Relaxed structures: RuPt

In RuPt, every Ru atom was replaced by Ni, Cu or Ir. Each began in the structure of RuPt, and the atoms and the lattice relaxed within its symmetry.

RuPt (R-3m), relaxed in vdW-DF3-opt1 (Quantum ESPRESSO):
{"group": "R-3m", "cell": {"a": 2.715, "c": 27.016}, "sites": [["Pt", "6c", 0, 0, 0.3777], ["Ru", "6c", 0, 0, 0.129]]}

RuPt (R-3m), relaxed in HSE06 (our DFT code):
{"group": "R-3m", "cell": {"a": 2.702, "c": 26.995}, "sites": [["Pt", "6c", 0, 0, 0.378], ["Ru", "6c", 0, 0, 0.1296]]}

NiPt (R-3m), spin-polarized, relaxed in r2SCAN (our DFT code):
{"group": "R-3m", "cell": {"a": 2.685, "c": 25.565}, "sites": [["Ni", "6c", 0, 0, 0.1303], ["Pt", "6c", 0, 0, 0.3813]]}

NiPt (R-3m), spin-polarized, relaxed in PBEsol (our DFT code):
{"group": "R-3m", "cell": {"a": 2.67, "c": 25.359}, "sites": [["Ni", "6c", 0, 0, 0.1301], ["Pt", "6c", 0, 0, 0.3809]]}

CuPt (R-3m), relaxed in r2SCAN (our DFT code):
{"group": "R-3m", "cell": {"a": 2.699, "c": 25.933}, "sites": [["Cu", "6c", 0, 0, 0.1292], ["Pt", "6c", 0, 0, 0.3806]]}

CuPt (R-3m), relaxed in PBEsol (our DFT code):
{"group": "R-3m", "cell": {"a": 2.687, "c": 25.749}, "sites": [["Cu", "6c", 0, 0, 0.129], ["Pt", "6c", 0, 0, 0.3802]]}

IrPt (R-3m), relaxed in vdW-DF3-opt1 (Quantum ESPRESSO):
{"group": "R-3m", "cell": {"a": 2.752, "c": 26.942}, "sites": [["Ir", "6c", 0, 0, 0.1271], ["Pt", "6c", 0, 0, 0.3766]]}

IrPt (R-3m), relaxed in HSE06 (our DFT code):
{"group": "R-3m", "cell": {"a": 2.743, "c": 26.835}, "sites": [["Ir", "6c", 0, 0, 0.1276], ["Pt", "6c", 0, 0, 0.3769]]}

NiPt (R-3m), held on the lattice of RuPt, spin-polarized, relaxed in r2SCAN (our DFT code):
{"group": "R-3m", "cell": {"a": 2.716, "c": 27.134}, "sites": [["Ni", "6c", 0, 0, 0.1305], ["Pt", "6c", 0, 0, 0.3831]]}

NiPt (R-3m), held on the lattice of RuPt, spin-polarized, relaxed in PBEsol (our DFT code):
{"group": "R-3m", "cell": {"a": 2.705, "c": 26.912}, "sites": [["Ni", "6c", 0, 0, 0.1302], ["Pt", "6c", 0, 0, 0.3817]]}
